Computed properties of RhNiAgRu3 (Amm2)

RhNiAgRu3 was modelled from RhNiAgAl3 (Amm2; itself made from NiAl by substitution) by replacing Al by Ru.

VASP relaxed the cell in r2SCAN, with PBE PAW potentials (Ni, Ru_pv, Rh_pv, Ag), a 450 eV cutoff, Gaussian smearing of 0.1 eV. That geometry also served for RPA@r2SCAN (VASP). A copy was also relaxed with the machine-learned potential MACE-MPA-0.

Computing times, on virtual CPUs of a shared Intel Xeon server
Method | k-points | One run
r2SCAN (VASP) | 12×9×9 | 2.6 min on 16 CPUs
RPA@r2SCAN (VASP) | n/a | 2.9 h on 16 CPUs
MACE-MPA-0 | n/a | under 1 s on 1 CPU
One run is the wall time to compute the 6-atom cell from scratch, at fixed geometry with those k-points, plus any analysis of its bands, orbitals and charges, which differs between methods. The RPA's time for a cell covers about twenty starts of its program, on the primitive cell and several k-meshes, which count as one run.

A machine-learned potential finds that this structure, once disturbed, distorts and gains at least 124 meV per atom. The properties listed below are for a state with no moment on Ni. The RPA's numerical error is about 5 meV per atom in a crystal with a clear gap and 15 in one without, or at times three times that, so it doesn't resolve smaller differences. Its formation energies count from magnetic elements whose own energies can be 0.1 to 0.2 eV per atom off. The density of states is a broadened average over interpolated bands, and can be 20% or more from the value at the Fermi level itself.

Orthorhombic, Amm2 (No. 38), with a = 2.702 Å, b = 4.450 Å, c = 13.845 Å
Ru 2a (0, 0, 0.9835), 2a (0, 0, 0.3227), 2a (0, 0, 0.6919)
Ni 2b (1/2, 0, 0.8374)
Rh 2b (1/2, 0, 0.1527)
Ag 2b (1/2, 0, 0.5119)

Property | r2SCAN | RPA@r2SCAN | MACE-MPA-0
Formation energy (eV/atom) | 0.511 | 0.477 | 0.461
Volume per atom (Å³) | 13.87 | n/a | 14.37
Density of states at E_F (states/eV per atom) | 1.46 | n/a | n/a

It has no band gap in r2SCAN, and the states at the Fermi level are mainly Ru d.

At 0 K, MACE-MPA-0 finds it unstable, with imaginary vibration at the zone centre (down to 62i cm⁻¹). In r2SCAN it is unstable against its elements.